Y4CGa2 (I4/mmm)

This crystal was derived from Y4CSn2 (I4/mmm) by replacing Sn by Ga.

How was it computed?
We optimised the atoms and lattice with plane-wave r2SCAN in our DFT code, keeping the symmetry. For comparison we relaxed it with PBEsol (our DFT code) and the machine-learned potential SevenNet-l3i5.

Computing times, on virtual CPUs of a shared AMD EPYC server
Method | k-points | One run
r2SCAN (our DFT code) | 8×8×8 | 62 s on 1 CPU
r2SCAN (VASP) | 8×8×8 | not given
PBEsol (our DFT code) | 8×8×8 | 38 s on 1 CPU
SCAN+rVV10 (VASP) | 8×8×8 | not given
HSE06 (our DFT code) | 8×8×8 | 40 s on 8 CPUs
SevenNet-l3i5 | n/a | under 1 s on 1 CPU
One run is the wall time to compute the 7-atom cell from scratch, at fixed geometry with those k-points, plus any analysis of its bands, orbitals and charges, which differs between methods.

The formation energy's elemental references include diamond-cubic C.

Where are the atoms?
The crystal is tetragonal (I4/mmm). Its primitive cell in extended XYZ format, in Å:
7
Lattice="0 -4.8848 0 -4.8848 0 0 2.4424 -2.4424 -7.0644" pbc="T T T"
C 0 0 0
Y 0 -2.442 0
Y -2.442 0 0
Y -2.442 -2.442 -4.623
Y 0 -4.885 -2.441
Ga -2.442 -2.442 -1.739
Ga 0 -4.885 -5.326

What does the calculation predict?
Property | r2SCAN | PBEsol | SevenNet-l3i5
Formation energy (eV/atom) | −0.592 | −0.486 | −0.497
Volume per atom (Å³) | 24.08 | 23.32 | 24.36
Bulk modulus (GPa) | n/a | 71 | 68
Shear modulus (GPa) | n/a | 30 | 28
Debye temperature from elasticity (K) | n/a | 282 | 272
Highest TO phonon at Γ (cm⁻¹) | n/a | 457 | 405

It has no band gap in r2SCAN.

What is known of its stability?
At 0 K, PBEsol finds no imaginary vibration at the zone centre, though SevenNet-l3i5 finds it unstable, with imaginary vibration at the zone centre (down to 75i cm⁻¹).